Relaxed structures: Pb3Ge2Sn

Biaxial strain was applied to Pb3Ge2Sn in the (001) plane. Positive strain is tensile. Indices refer to the conventional cell of the ordered crystal (I-4m2). The atoms and the rest of the lattice relaxed, so that the only stress is the imposed one.

Pb3Ge2Sn (I-4m2), relaxed in PBEsol (VASP):
{"group": "I-4m2", "cell": {"a": 4.494, "c": 19.942}, "sites": [["Ge", "4f", 0, 0.5, 0.5746], ["Pb", "2c", 0, 0.5, 0.25], ["Pb", "4e", 0, 0, 0.1539], ["Sn", "2b", 0, 0, 0.5]]}

Pb3Ge2Sn (I-4m2), -0.75% biaxial strain in the (001) plane, relaxed in r2SCAN (VASP):
{"group": "I-4m2", "cell": {"a": 4.491, "c": 20.1}, "sites": [["Ge", "4f", 0, 0.5, 0.5746], ["Pb", "2c", 0, 0.5, 0.25], ["Pb", "4e", 0, 0, 0.154], ["Sn", "2b", 0, 0, 0.5]]}

Pb3Ge2Sn (I-4m2), -0.75% biaxial strain in the (001) plane, relaxed in PBEsol (VASP):
{"group": "I-4m2", "cell": {"a": 4.46, "c": 20.166}, "sites": [["Ge", "4f", 0, 0.5, 0.5745], ["Pb", "2c", 0, 0.5, 0.25], ["Pb", "4e", 0, 0, 0.1536], ["Sn", "2b", 0, 0, 0.5]]}

Pb3Ge2Sn (I-4m2), -1.5% biaxial strain in the (001) plane, relaxed in r2SCAN (VASP):
{"group": "I-4m2", "cell": {"a": 4.457, "c": 20.303}, "sites": [["Ge", "4f", 0, 0.5, 0.5745], ["Pb", "2c", 0, 0.5, 0.25], ["Pb", "4e", 0, 0, 0.1537], ["Sn", "2b", 0, 0, 0.5]]}

Pb3Ge2Sn (I-4m2), -1.5% biaxial strain in the (001) plane, relaxed in PBEsol (VASP):
{"group": "I-4m2", "cell": {"a": 4.427, "c": 20.377}, "sites": [["Ge", "4f", 0, 0.5, 0.5744], ["Pb", "2c", 0, 0.5, 0.25], ["Pb", "4e", 0, 0, 0.1534], ["Sn", "2b", 0, 0, 0.5]]}

Pb3Ge2Sn (I-4m2), -2.25% biaxial strain in the (001) plane, relaxed in r2SCAN (VASP) (doubtful):
{"group": "I-4m2", "cell": {"a": 4.423, "c": 20.524}, "sites": [["Ge", "4f", 0, 0.5, 0.5743], ["Pb", "2c", 0, 0.5, 0.25], ["Pb", "4e", 0, 0, 0.1534], ["Sn", "2b", 0, 0, 0.5]]}

Pb3Ge2Sn (I-4m2), -2.25% biaxial strain in the (001) plane, relaxed in PBEsol (VASP):
{"group": "I-4m2", "cell": {"a": 4.393, "c": 20.582}, "sites": [["Ge", "4f", 0, 0.5, 0.5743], ["Pb", "2c", 0, 0.5, 0.25], ["Pb", "4e", 0, 0, 0.1532], ["Sn", "2b", 0, 0, 0.5]]}

Pb3Ge2Sn (I-4m2), -2.25% biaxial strain in the (001) plane, other dimensions held, relaxed in r2SCAN (VASP):
{"group": "I-4m2", "cell": {"a": 4.423, "c": 19.912}, "sites": [["Ge", "4f", 0, 0.5, 0.5748], ["Pb", "2c", 0, 0.5, 0.25], ["Pb", "4e", 0, 0, 0.1541], ["Sn", "2b", 0, 0, 0.5]]}

Pb3Ge2Sn (I-4m2), -2.25% biaxial strain in the (001) plane, other dimensions held, relaxed in PBEsol (VASP):
{"group": "I-4m2", "cell": {"a": 4.393, "c": 19.942}, "sites": [["Ge", "4f", 0, 0.5, 0.5746], ["Pb", "2c", 0, 0.5, 0.25], ["Pb", "4e", 0, 0, 0.1538], ["Sn", "2b", 0, 0, 0.5]]}
